Trigonal Sn2Re2SeTe7 from first principles

Sn2Re2SeTe7 was built from W2Re2SeTe7 (P3m1; itself made from WTe2 by substitution) by replacing W by Sn.

We optimised the atoms and lattice with plane-wave r2SCAN+rVV10 in our DFT code, keeping the symmetry. For comparison we relaxed it with rVV10 (our DFT code).

Computing times, on virtual CPUs of a shared Intel Xeon (Granite Rapids) server
Method | k-points | One run
r2SCAN+rVV10 (our DFT code) | 10×10×1 | 2.7 min on 2 CPUs
r2SCAN+rVV10 (VASP) | 10×10×1 | not given
rVV10 (our DFT code) | 10×10×1 | 2 min on 2 CPUs
One run is the wall time to compute the 12-atom cell from scratch, at fixed geometry with those k-points, plus any analysis of its bands, orbitals and charges, which differs between methods.

A machine-learned potential finds that this structure, once disturbed, distorts and gains at least 81 meV per atom. The density of states is a broadened average over interpolated bands, and can be 20% or more from the value at the Fermi level itself.

The crystal is trigonal, P3m1 (No. 156), with a = 3.687 Å, c = 28.315 Å. Its sites are Se 1b (1/3, 2/3, 0.0602); Te 1a (0, 0, 0.4405), 1b (1/3, 2/3, 0.1699), 1a (0, 0, 0.2904), 1a (0, 0, 0.9454), 1b (1/3, 2/3, 0.5588), 1b (1/3, 2/3, 0.7088), 1a (0, 0, 0.8288); Sn 1b (1/3, 2/3, 0.3659), 1a (0, 0, 0.6334); Re 1a (0, 0, 0.1106), 1b (1/3, 2/3, 0.8873).

Formation energy (eV/atom): r2SCAN+rVV10 gives 0.125, rVV10 gives 0.160
Volume per atom (Å³): r2SCAN+rVV10 gives 27.77, rVV10 gives 28.88
Density of states within 0.4 eV of E_F (states/eV per atom): r2SCAN+rVV10 gives 0.60, rVV10 gives 0.71

It has no band gap in r2SCAN+rVV10, and the states at the Fermi level are mainly Te p and Re d.

In r2SCAN+rVV10 it is unstable against its elements.